Relaxed structures: MoSn2O6

Films of MoSn2O6 with (001) faces were cut to different thicknesses. Each has the bulk's composition, and bare surfaces. The in-plane lattice was held at the bulk's, and all atoms relaxed.

The (001) surface of MoSn2O6 (P42/mnm), 4.9 Å film, spin-polarized, relaxed in r2SCAN:
9
Lattice="4.7216 0 0 0 4.7216 0 0 0 16.231" pbc="T T F"
Sn 0 0 6.558
O 1.461 1.461 6.731
O 3.261 3.261 6.731
O 3.765 0.957 8.115
Mo 2.361 2.361 8.115
O 0.957 3.765 8.115
O 1.461 1.461 9.5
O 3.261 3.261 9.5
Sn 0 0 9.673

The (001) surface of MoSn2O6 (P42/mnm), 4.9 Å film, spin-polarized, relaxed in PBEsol (doubtful):
9
Lattice="4.7108 0 0 0 4.7108 0 0 0 16.231" pbc="T T F"
Sn 0 0 6.551
O 1.46 1.46 6.725
O 3.251 3.251 6.725
O 3.75 0.961 8.115
Mo 2.355 2.355 8.115
O 0.961 3.75 8.115
O 1.46 1.46 9.506
O 3.251 3.251 9.506
Sn 0 0 9.68

The (001) surface of MoSn2O6 (P42/mnm), 9.7 Å film, spin-polarized, relaxed in r2SCAN:
18
Lattice="4.7216 0 0 0 4.7216 0 0 0 21.081" pbc="T T F"
Sn 0 0 6.378
O 1.445 1.445 6.931
O 3.276 3.276 6.931
Mo 2.361 2.361 8.092
O 3.759 0.963 8.172
O 0.963 3.759 8.172
Sn 0 0 9.718
O 1.463 1.463 9.736
O 3.258 3.258 9.736
O 3.824 0.897 11.345
O 0.897 3.824 11.345
Sn 2.361 2.361 11.363
O 1.398 1.398 12.909
O 3.323 3.323 12.909
Mo 0 0 12.989
O 3.806 0.915 14.15
O 0.915 3.806 14.15
Sn 2.361 2.361 14.703

The (001) surface of MoSn2O6 (P42/mnm), 9.7 Å film, spin-polarized, relaxed in PBEsol:
18
Lattice="4.7108 0 0 0 4.7108 0 0 0 21.081" pbc="T T F"
Sn 0 0 6.361
O 1.442 1.442 6.917
O 3.269 3.269 6.917
Mo 2.355 2.355 8.089
O 3.747 0.964 8.163
O 0.964 3.747 8.163
Sn 0 0 9.711
O 1.464 1.464 9.728
O 3.246 3.246 9.728
O 3.82 0.891 11.353
Sn 2.355 2.355 11.37
O 0.891 3.82 11.353
O 1.392 1.392 12.918
O 3.319 3.319 12.918
Mo 0 0 12.992
O 3.797 0.913 14.164
O 0.913 3.797 14.164
Sn 2.355 2.355 14.72

The (001) surface of MoSn2O6 (P42/mnm), 14.6 Å film, spin-polarized, relaxed in r2SCAN:
27
Lattice="4.7216 0 0 0 4.7216 0 0 0 25.9311" pbc="T T F"
Sn 0 0 6.396
O 1.445 1.445 6.944
O 3.277 3.277 6.944
Mo 2.361 2.361 8.103
O 3.758 0.964 8.198
O 0.964 3.758 8.198
Sn 0 0 9.746
O 1.459 1.459 9.76
O 3.263 3.263 9.76
O 3.813 0.909 11.388
Sn 2.361 2.361 11.363
O 0.909 3.813 11.388
Mo 0 0 12.966
O 1.414 1.414 12.966
O 3.308 3.308 12.966
O 3.813 0.909 14.543
O 0.909 3.813 14.543
Sn 2.361 2.361 14.568
Sn 0 0 16.185
O 1.459 1.459 16.172
O 3.263 3.263 16.172
O 3.758 0.964 17.733
O 0.964 3.758 17.733
Mo 2.361 2.361 17.828
O 1.445 1.445 18.987
O 3.277 3.277 18.987
Sn 0 0 19.535

The (001) surface of MoSn2O6 (P42/mnm), 14.6 Å film, spin-polarized, relaxed in PBEsol:
27
Lattice="4.7108 0 0 0 4.7108 0 0 0 25.9311" pbc="T T F"
Sn 0 0 6.362
O 1.439 1.439 6.92
O 3.272 3.272 6.92
Mo 2.355 2.355 8.088
O 3.744 0.966 8.181
O 0.966 3.744 8.181
Sn 0 0 9.722
O 1.457 1.457 9.755
O 3.253 3.253 9.755
O 3.815 0.896 11.417
Sn 2.355 2.355 11.357
O 0.896 3.815 11.417
Mo 0 0 12.966
O 1.398 1.398 12.966
O 3.313 3.313 12.966
O 3.815 0.896 14.514
O 0.896 3.815 14.514
Sn 2.355 2.355 14.574
Sn 0 0 16.209
O 1.457 1.457 16.177
O 3.253 3.253 16.177
O 3.744 0.966 17.751
Mo 2.355 2.355 17.843
O 0.966 3.744 17.751
O 1.439 1.439 19.011
O 3.272 3.272 19.011
Sn 0 0 19.569

The (001) surface of MoSn2O6 (P42/mnm), 19.4 Å film, spin-polarized, relaxed in r2SCAN:
36
Lattice="4.7216 0 0 0 4.7216 0 0 0 30.7811" pbc="T T F"
Sn 0 0 6.415
O 1.445 1.445 6.965
O 3.277 3.277 6.965
Mo 2.361 2.361 8.124
O 3.758 0.964 8.217
O 0.964 3.758 8.217
Sn 0 0 9.763
O 1.459 1.459 9.782
O 3.263 3.263 9.782
O 3.813 0.909 11.406
Sn 2.361 2.361 11.385
O 0.909 3.813 11.406
Mo 0 0 12.978
O 1.415 1.415 12.991
O 3.307 3.307 12.991
O 3.809 0.912 14.569
Sn 2.361 2.361 14.596
O 0.912 3.809 14.569
Sn 0 0 16.185
O 1.449 1.449 16.213
O 3.273 3.273 16.213
O 3.776 0.946 17.79
Mo 2.361 2.361 17.803
O 0.946 3.776 17.79
Sn 0 0 19.396
O 1.452 1.452 19.375
O 3.27 3.27 19.375
O 3.819 0.902 21
Sn 2.361 2.361 21.018
O 0.902 3.819 21
O 1.397 1.397 22.564
O 3.325 3.325 22.564
Mo 0 0 22.657
O 3.805 0.916 23.816
O 0.916 3.805 23.816
Sn 2.361 2.361 24.366

The (001) surface of MoSn2O6 (P42/mnm), 19.4 Å film, spin-polarized, relaxed in PBEsol (doubtful):
36
Lattice="4.7108 0 0 0 4.7108 0 0 0 30.7811" pbc="T T F"
Sn 0 0 6.36
O 1.439 1.439 6.919
O 3.272 3.272 6.919
Mo 2.355 2.355 8.088
O 3.744 0.967 8.178
O 0.967 3.744 8.178
Sn 0 0 9.719
O 1.459 1.459 9.755
O 3.252 3.252 9.755
O 3.816 0.895 11.421
Sn 2.355 2.355 11.36
O 0.895 3.816 11.421
Mo 0 0 12.962
O 1.396 1.396 12.977
O 3.315 3.315 12.977
O 3.815 0.896 14.533
O 0.896 3.815 14.533
Sn 2.355 2.355 14.586
Sn 0 0 16.196
O 1.46 1.46 16.248
O 3.251 3.251 16.248
O 3.751 0.959 17.804
Mo 2.355 2.355 17.819
O 0.959 3.751 17.804
Sn 0 0 19.421
O 1.461 1.461 19.36
O 3.25 3.25 19.36
O 3.814 0.897 21.027
O 0.897 3.814 21.027
Sn 2.355 2.355 21.063
O 1.388 1.388 22.604
O 3.322 3.322 22.604
Mo 0 0 22.694
O 3.795 0.916 23.862
O 0.916 3.795 23.862
Sn 2.355 2.355 24.422
